Relaxed structures: Sr2NiO3Cl

Films of Sr2NiO3Cl with (100) faces were cut to different thicknesses. Each has the bulk's composition, and bare surfaces. The in-plane lattice was held at the bulk's, and all atoms relaxed.

The (100) surface of Sr2NiO3Cl (P4/nmm), 3.8 Å film, spin-polarized, relaxed in r2SCAN:
14
Lattice="3.8228 0 0 0 14.6444 0 0 0 14.895" pbc="T T F"
Cl 0 6.965 5.882
O 1.911 3.007 5.965
Ni 0 2.729 6.203
O 0 0.935 6.662
Sr 0 13.162 6.874
O 1.911 10.97 7.113
Sr 1.911 5.213 7.245
Sr 0 9.431 7.65
O 0 3.675 7.782
Sr 1.911 1.482 8.021
O 1.911 13.709 8.233
Ni 1.911 11.915 8.692
O 0 11.637 8.93
Cl 1.911 7.679 9.013

The (100) surface of Sr2NiO3Cl (P4/nmm), 3.8 Å film, spin-polarized, relaxed in PBEsol:
14
Lattice="3.7901 0 0 0 14.488 0 0 0 14.895" pbc="T T F"
O 1.895 2.979 5.95
Cl 0 6.912 5.894
Ni 0 2.706 6.209
O 0 0.914 6.661
Sr 0 13.016 6.885
O 1.895 10.836 7.112
Sr 1.895 5.172 7.228
Sr 0 9.316 7.667
O 0 3.652 7.782
Sr 1.895 1.472 8.01
O 1.895 13.574 8.234
Ni 1.895 11.782 8.686
O 0 11.509 8.945
Cl 1.895 7.576 9.001

The (100) surface of Sr2NiO3Cl (P4/nmm), 5.7 Å film, spin-polarized, relaxed in r2SCAN:
21
Lattice="3.8228 0 0 0 14.6444 0 0 0 16.7899" pbc="T T F"
Cl 0 6.645 6.35
O 1.911 11.312 6.404
Sr 0 9.671 6.473
O 1.911 3.095 6.582
O 0 0.977 6.748
Ni 0 2.8 6.718
Sr 0 13.199 6.688
Sr 1.911 1.248 8.395
O 0 3.686 8.395
Sr 1.911 5.273 8.395
Cl 1.911 8.645 8.395
O 0 11.226 8.395
Ni 1.911 11.432 8.395
O 1.911 13.426 8.395
O 0 0.977 10.042
Ni 0 2.8 10.072
Sr 0 13.199 10.102
O 1.911 3.095 10.208
Sr 0 9.671 10.317
Cl 0 6.645 10.44
O 1.911 11.312 10.386

The (100) surface of Sr2NiO3Cl (P4/nmm), 5.7 Å film, spin-polarized, relaxed in PBEsol:
21
Lattice="3.7901 0 0 0 14.488 0 0 0 16.7899" pbc="T T F"
Cl 0 6.585 6.389
O 1.895 11.202 6.415
Sr 0 9.562 6.494
O 1.895 3.07 6.567
Ni 0 2.77 6.736
Sr 0 13.054 6.697
O 0 0.949 6.76
Sr 1.895 1.236 8.395
O 0 3.662 8.395
Sr 1.895 5.233 8.395
Cl 1.895 8.545 8.395
O 0 11.078 8.395
Ni 1.895 11.31 8.395
O 1.895 13.281 8.395
O 0 0.949 10.03
Ni 0 2.77 10.054
Sr 0 13.054 10.093
O 1.895 3.07 10.223
Sr 0 9.562 10.296
Cl 0 6.585 10.401
O 1.895 11.202 10.375

The (100) surface of Sr2NiO3Cl (P4/nmm), 7.6 Å film, spin-polarized, relaxed in r2SCAN:
28
Lattice="3.8228 0 0 0 14.6444 0 0 0 18.6849" pbc="T T F"
O 1.911 2.798 6.191
Cl 0 6.656 6.156
Ni 0 2.476 6.368
O 0 0.724 6.713
O 1.911 11.157 6.77
Sr 0 9.527 6.925
Sr 0 13.01 6.901
Sr 1.911 4.915 7.718
O 0 3.338 8.062
Sr 1.911 1.286 8.314
O 1.911 13.402 8.518
O 0 11.192 8.729
Ni 1.911 11.423 8.702
Cl 1.911 8.6 8.873
Cl 0 6.044 9.812
Ni 0 3.221 9.983
O 1.911 3.453 9.956
O 0 1.242 10.167
Sr 0 13.359 10.371
O 1.911 11.306 10.623
Sr 0 9.73 10.967
Sr 1.911 1.635 11.783
Sr 1.911 5.117 11.76
O 0 3.487 11.915
O 1.911 13.921 11.972
Ni 1.911 12.169 12.317
Cl 1.911 7.989 12.529
O 0 11.847 12.494

The (100) surface of Sr2NiO3Cl (P4/nmm), 7.6 Å film, spin-polarized, relaxed in PBEsol:
28
Lattice="3.7901 0 0 0 14.488 0 0 0 18.6849" pbc="T T F"
O 1.895 2.778 6.192
Cl 0 6.592 6.187
Ni 0 2.46 6.385
O 0 0.703 6.739
O 1.895 11.034 6.778
Sr 0 12.861 6.915
Sr 0 9.42 6.954
Sr 1.895 4.879 7.721
O 0 3.314 8.063
Sr 1.895 1.27 8.306
O 1.895 13.265 8.525
O 0 11.055 8.747
Ni 1.895 11.311 8.714
Cl 1.895 8.504 8.891
Cl 0 5.984 9.794
O 1.895 3.433 9.938
Ni 0 3.177 9.971
O 0 1.223 10.16
Sr 0 13.218 10.379
O 1.895 11.174 10.622
Sr 0 9.609 10.963
Sr 1.895 5.068 11.731
Sr 1.895 1.627 11.77
O 0 3.454 11.907
O 1.895 13.785 11.946
Ni 1.895 12.028 12.3
Cl 1.895 7.896 12.498
O 0 11.709 12.493

The (100) surface of Sr2NiO3Cl (P4/nmm), 9.5 Å film, spin-polarized, relaxed in r2SCAN:
35
Lattice="3.8228 0 0 0 14.6444 0 0 0 20.5799" pbc="T T F"
Cl 0 6.572 6.228
O 1.911 11.321 6.432
O 1.911 3.071 6.5
Sr 0 9.682 6.486
Ni 0 2.754 6.667
O 0 0.981 6.843
Sr 0 13.257 6.766
Sr 1.911 5.126 8.131
O 0 3.499 8.387
Cl 1.911 8.52 8.352
O 0 11.246 8.363
Ni 1.911 11.507 8.37
O 1.911 13.483 8.401
Sr 1.911 1.388 8.509
O 0 1.152 10.29
Ni 0 3.139 10.29
O 1.911 3.431 10.29
Cl 0 6.218 10.29
Sr 0 9.613 10.29
O 1.911 11.278 10.29
Sr 0 13.198 10.29
Sr 1.911 1.388 12.071
O 0 3.499 12.193
Cl 1.911 8.52 12.228
O 0 11.246 12.217
Ni 1.911 11.507 12.21
O 1.911 13.483 12.179
Sr 1.911 5.126 12.448
O 0 0.981 13.737
Sr 0 13.257 13.814
Ni 0 2.754 13.913
O 1.911 3.071 14.079
Sr 0 9.682 14.094
O 1.911 11.321 14.148
Cl 0 6.572 14.352

The (100) surface of Sr2NiO3Cl (P4/nmm), 9.5 Å film, spin-polarized, relaxed in PBEsol:
35
Lattice="3.7901 0 0 0 14.488 0 0 0 20.5799" pbc="T T F"
Cl 0 6.507 6.277
O 1.895 3.056 6.517
Sr 0 9.573 6.523
O 1.895 11.206 6.451
Ni 0 2.74 6.701
Sr 0 13.106 6.787
O 0 0.961 6.877
Sr 1.895 5.091 8.149
O 0 3.473 8.413
Cl 1.895 8.407 8.367
O 0 11.108 8.38
Ni 1.895 11.388 8.389
O 1.895 13.348 8.422
Sr 1.895 1.374 8.511
O 0 1.13 10.29
Ni 0 3.095 10.29
O 1.895 3.406 10.29
Cl 0 6.164 10.29
Sr 0 9.488 10.29
O 1.895 11.143 10.29
Sr 0 13.043 10.29
Sr 1.895 1.374 12.069
O 0 3.473 12.166
Cl 1.895 8.407 12.213
O 0 11.108 12.2
Ni 1.895 11.388 12.191
O 1.895 13.348 12.157
Sr 1.895 5.091 12.431
O 0 0.961 13.703
Sr 0 13.106 13.793
Ni 0 2.74 13.879
O 1.895 3.056 14.063
Sr 0 9.573 14.057
O 1.895 11.206 14.128
Cl 0 6.507 14.303
